Relaxed structures: BaSrTi2O6

In BaSrTi2O6, every Sr atom was replaced by Ca or Pb. Each began in the structure of BaSrTi2O6, and the atoms and the lattice relaxed within its symmetry.

BaCaTi2O6 (P4/mmm), unstable to distortion according to a learned potential, relaxed in PBE (VASP):
{"group": "P4/mmm", "cell": {"a": 3.963, "c": 7.909}, "sites": [["Ba", "1b", 0, 0, 0.5], ["Ca", "1a", 0, 0, 0], ["O", "1c", 0.5, 0.5, 0], ["O", "1d", 0.5, 0.5, 0.5], ["O", "4i", 0, 0.5, 0.2357], ["Ti", "2h", 0.5, 0.5, 0.2414]]}

BaCaTi2O6 (P4/mmm), held on the lattice of BaSrTi2O6, relaxed in PBE (VASP):
{"group": "P4/mmm", "cell": {"a": 3.988, "c": 7.972}, "sites": [["Ba", "1b", 0, 0, 0.5], ["Ca", "1a", 0, 0, 0], ["O", "1c", 0.5, 0.5, 0], ["O", "1d", 0.5, 0.5, 0.5], ["O", "4i", 0, 0.5, 0.2357], ["Ti", "2h", 0.5, 0.5, 0.241]]}
